Relaxed structures: Cu4MnTe4

Films of Cu4MnTe4 with (001) faces were cut to different thicknesses. Each has the bulk's composition, and bare surfaces. Indices refer to the conventional cell of the ordered crystal (I-42m). The in-plane lattice was held at the bulk's, and all atoms relaxed.

Cu4MnTe4 (I-42m), spin-polarized, relaxed in PBEsol:
{"group": "I-42m", "cell": {"a": 5.833, "c": 11.824}, "sites": [["Cu", "4c", 0, 0.5, 0], ["Cu", "4e", 0, 0, 0.2311], ["Mn", "2a", 0, 0, 0], ["Te", "8i", 0.2357, 0.2357, 0.626]]}

The (001) surface of Cu4MnTe4 (I-42m), 5.9 Å film, spin-polarized, relaxed in PBEsol:
9
Lattice="5.833 0 0 0 5.833 0 0 0 18.4641" pbc="T T F"
Cu 2.916 2.916 6.712
Te 4.493 1.34 7.71
Te 1.34 4.493 7.71
Cu 2.916 0 9.232
Cu 0 2.916 9.232
Mn 2.916 2.916 9.232
Te 1.34 1.34 10.754
Te 4.493 4.493 10.754
Cu 2.916 2.916 11.753

The (001) surface of Cu4MnTe4 (I-42m), 11.8 Å film, spin-polarized, relaxed in PBEsol:
18
Lattice="5.833 0 0 0 5.833 0 0 0 24.3752" pbc="T T F"
Cu 2.916 2.916 6.734
Te 4.495 1.338 7.702
Te 1.338 4.495 7.702
Cu 2.916 0 9.19
Cu 0 2.916 9.19
Mn 2.916 2.916 9.257
Te 1.379 1.379 10.713
Te 4.454 4.454 10.713
Cu 2.916 2.916 11.985
Cu 0 0 12.39
Te 4.295 1.538 13.662
Te 1.538 4.295 13.662
Mn 0 0 15.118
Cu 2.916 0 15.185
Cu 0 2.916 15.185
Te 1.578 1.578 16.674
Te 4.255 4.255 16.674
Cu 0 0 17.641

The (001) surface of Cu4MnTe4 (I-42m), 17.7 Å film, spin-polarized, relaxed in PBEsol:
27
Lattice="5.833 0 0 0 5.833 0 0 0 30.2862" pbc="T T F"
Cu 2.916 2.916 6.736
Te 4.495 1.338 7.701
Te 1.338 4.495 7.701
Cu 2.916 0 9.192
Cu 0 2.916 9.192
Mn 2.916 2.916 9.257
Te 1.376 1.376 10.715
Te 4.457 4.457 10.715
Cu 2.916 2.916 11.972
Cu 0 0 12.399
Te 4.294 1.539 13.655
Te 1.539 4.294 13.655
Mn 0 0 15.143
Cu 2.916 0 15.143
Cu 0 2.916 15.143
Te 1.539 1.539 16.631
Te 4.294 4.294 16.631
Cu 0 0 17.887
Cu 2.916 2.916 18.314
Te 4.457 1.376 19.571
Te 1.376 4.457 19.571
Mn 2.916 2.916 21.029
Cu 2.916 0 21.095
Cu 0 2.916 21.095
Te 1.338 1.338 22.586
Te 4.495 4.495 22.586
Cu 2.916 2.916 23.55
